Relaxed structures: HfWTi2O8

One point defect at a time was put into HfWTi2O8: O vacancy (next to 1 Hf and 2 Ti); Ti vacancy. The perfect cell has 36 atoms. Its lattice was held, and the atoms relaxed.

HfWTi2O8 (C222), spin-polarized, relaxed in r2SCAN:
{"group": "C222", "cell": {"a": 5.536, "b": 9.807, "c": 5.527}, "sites": [["Hf", "2d", 0, 0, 0.5], ["O", "4g", 0, 0.2998, 0], ["O", "4h", 0, 0.2127, 0.5], ["O", "8l", 0.2459, 0.4549, 0.7565], ["Ti", "4k", 0.25, 0.25, 0.7431], ["W", "2b", 0, 0.5, 0]]}

A neutral O vacancy (next to 1 Hf and 2 Ti) in HfWTi2O8 (C222), 36-atom cell, spin-polarized, relaxed in r2SCAN:
35
Lattice="-5.5355 0 5.5267 2.7678 -4.9034 5.5267 2.7678 4.9034 5.5267" pbc="T T T"
Hf -2.753 0.018 2.779
Ti 1.37 -2.476 4.105
O 1.446 -0.507 4.158
O -1.306 0.451 4.174
O 0 -1.997 5.527
W 0 -0.072 5.527
O 0 2.053 5.527
O 1.361 4.479 6.833
Ti -1.37 -2.476 6.948
O -1.446 -0.507 6.895
O -4.228 0.466 6.899
O 1.306 0.451 6.88
Ti 1.327 2.467 6.889
O -0.062 -2.81 8.323
O 2.737 -2.085 8.261
Hf 2.753 0.018 8.275
Hf -2.768 0.052 8.29
O -2.768 2.112 8.29
O 2.83 2.094 8.257
O 0.031 2.819 8.319
O 4.25 0.412 9.626
Ti -1.348 2.458 9.64
Ti 1.441 -2.436 9.691
O 1.407 -0.425 9.747
O -1.308 0.466 9.681
O -1.339 4.453 9.757
O -2.748 -2.923 10.984
O -2.773 2.945 11.036
W -2.762 4.886 11.04
O 0.005 -1.958 11.071
W -0.006 -0.017 11.067
O -0.02 1.98 11.123
O -1.429 -0.451 12.35
Ti -1.42 -2.445 12.467
O 1.286 0.412 12.481

A neutral O vacancy (next to 1 Hf and 2 Ti) in HfWTi2O8 (C222), 36-atom cell, spin-polarized, relaxed in PBEsol (doubtful):
35
Lattice="-5.517 0 5.5128 2.7585 -4.8728 5.5128 2.7585 4.8728 5.5128" pbc="T T T"
Ti 1.348 -2.439 4.124
O 1.416 -0.425 4.166
O -1.317 0.404 4.165
O 0 -2.002 5.513
W 0 -0.071 5.513
O 0 1.934 5.513
O 2.742 2.913 5.493
O 1.36 4.453 6.799
Ti -1.348 -2.439 6.901
O -1.416 -0.425 6.86
O -4.215 0.448 6.869
O 1.317 0.404 6.861
Ti 1.357 2.431 6.907
O 2.809 2.094 8.233
Hf 0.008 -4.865 8.273
O -0.05 -2.779 8.305
O 2.735 -2.087 8.256
Hf 2.75 0.008 8.265
Hf -2.758 0.055 8.269
O -2.758 2.112 8.269
O 0.023 2.786 8.282
Ti 1.401 -2.442 9.631
O 4.243 0.428 9.609
Ti -1.356 2.441 9.61
O 1.399 -0.419 9.74
O -1.302 0.448 9.669
O -1.351 4.442 9.732
O -2.745 -2.89 10.965
O 0.016 -1.96 11.046
W -0.006 -0.01 11.039
W -2.753 4.863 11.012
O -0.013 1.983 11.086
O -1.407 -0.431 12.319
Ti -1.402 -2.431 12.441
O 1.274 0.428 12.442

A neutral Ti vacancy in HfWTi2O8 (C222), 36-atom cell, spin-polarized, relaxed in r2SCAN:
35
Lattice="-5.5355 0 5.5267 2.7678 -4.9034 5.5267 2.7678 4.9034 5.5267" pbc="T T T"
Hf -2.762 0.004 2.781
O 1.284 -0.092 4.184
O -1.371 0.431 4.246
W 2.716 -4.804 5.468
O -0.06 -1.917 5.513
W 0.037 -0.131 5.466
O -0.061 2.043 5.535
O 1.277 0.375 6.816
O -1.331 -0.374 6.899
O -4.14 0.388 6.898
Ti 1.38 2.465 6.902
O 1.463 4.512 6.872
Ti -1.365 -2.426 7
O 2.595 2.055 8.137
O -2.655 -2.109 8.176
O 0.037 -2.818 8.27
O 2.753 -2.085 8.308
Hf -2.787 -0.126 8.311
Hf 2.782 0.095 8.296
O -2.726 2.08 8.307
O -0.027 2.861 8.264
Ti -1.472 2.424 9.637
Ti 1.496 -2.42 9.682
O 1.365 -0.428 9.716
O 4.215 0.127 9.728
O -1.377 0.443 9.749
O -1.415 4.498 9.76
O 0.044 1.941 11.034
O -2.707 -3.007 11.115
O -0.003 -1.942 11.052
W 0.003 0.008 11.076
O -2.753 2.897 11.059
O -1.354 -0.434 12.413
O 1.375 0.421 12.413
Ti -1.373 -2.501 12.498

A neutral Ti vacancy in HfWTi2O8 (C222), 36-atom cell, spin-polarized, relaxed in PBEsol (doubtful):
35
Lattice="-5.517 0 5.5128 2.7585 -4.8728 5.5128 2.7585 4.8728 5.5128" pbc="T T T"
O 1.289 -0.08 4.174
O -1.372 0.426 4.223
W 2.713 -4.77 5.463
O -0.065 -1.919 5.493
W 0.031 -0.127 5.457
O -0.071 2.033 5.521
O 1.284 0.379 6.802
O 1.439 4.482 6.842
O -1.327 -0.368 6.887
O -4.119 0.392 6.886
Ti 1.377 2.441 6.9
Ti -1.362 -2.399 6.976
O -2.66 -2.104 8.15
O 2.597 2.053 8.13
O 0.03 -2.794 8.242
O -0.028 2.825 8.248
Hf 0.001 -4.87 8.271
O 2.756 -2.086 8.266
Hf -2.779 -0.127 8.303
Hf 2.781 0.091 8.281
O -2.722 2.075 8.279
Ti -1.45 2.433 9.633
Ti 1.474 -2.425 9.67
O 1.344 -0.426 9.692
O 4.196 0.134 9.696
O -1.356 0.429 9.727
O -1.414 4.469 9.718
O -0.01 -1.952 11.025
W -0.001 0 11.036
O 0.032 1.94 10.998
O -2.722 2.881 11.041
O -2.677 -2.963 11.096
O -1.334 -0.426 12.374
O 1.358 0.408 12.357
Ti -1.371 -2.492 12.503
